Crystal record: Li3Cu (Pm-3m)

This crystal was built from Li (Fm-3m) by replacing 25% of the Li by Cu in an ordered pattern.

Method
We optimised the atoms and lattice with plane-wave PBEsol in VASP, keeping the symmetry. For comparison we relaxed it with PBE (GPAW).

Computing times, on virtual CPUs of a shared server
Method | k-points | One run
PBEsol (VASP) | 9×9×9 | not given
PBE (GPAW) | 9×9×9 | 27 s on 1 CPU
One run is the wall time to compute the 4-atom cell from scratch, at fixed geometry with those k-points, plus any analysis of its bands, orbitals and charges, which differs between methods.

The plasma energy is the unscreened one, from the bands' slopes on the Fermi surface, which was sampled on a fine grid of its own, and not on the k-mesh. It is not the plasmon's energy, which is shifted by transitions between bands. Among metals that have been measured, Drude fits to optical data mostly come within 10% of such values for simple and noble metals. They are up to about 40% lower for transition metals and their compounds, and lower still for strongly correlated ones. The product ρλ of resistivity and mean free path follows from the Fermi surface alone, which was sampled on a fine grid of its own, and not on the k-mesh. It assumes one mean free path λ for all electrons, and gives neither ρ nor λ by itself. The smaller it is, the less resistivity a thin film's or wire's surfaces add. As a guide to real films it is rough: among metals that have been measured, fits to resistivity against thickness match it for some, and are larger for most, at times tenfold.

Structure
The crystal is cubic (Pm-3m). Its primitive cell in JSON:
{"lattice_angstrom": [[0.0, 0.0, -3.8912], [0.0, -3.8912, 0.0], [-3.8912, 0.0, 0.0]], "species": ["Cu", "Li", "Li", "Li"], "fractional": [[0.0, 0.0, 0.0], [0.0, 0.5, 0.5], [0.5, 0.0, 0.5], [0.5, 0.5, 0.0]]}

Properties
Formation energy (eV/atom): PBEsol gives 0.062, PBE gives 0.011
Volume per atom (Å³): PBEsol gives 14.73, PBE gives 15.42
Drude plasma energy (mean over directions), in eV: PBEsol gives 6.08
Resistivity times mean free path, ρλ (mean over directions), in 10⁻¹⁶ Ω m²: PBEsol gives 10.76

It has no band gap in PBEsol.

Stability
At 0 K, PBEsol finds no imaginary vibration at the zone centre. In PBEsol it is unstable against its elements.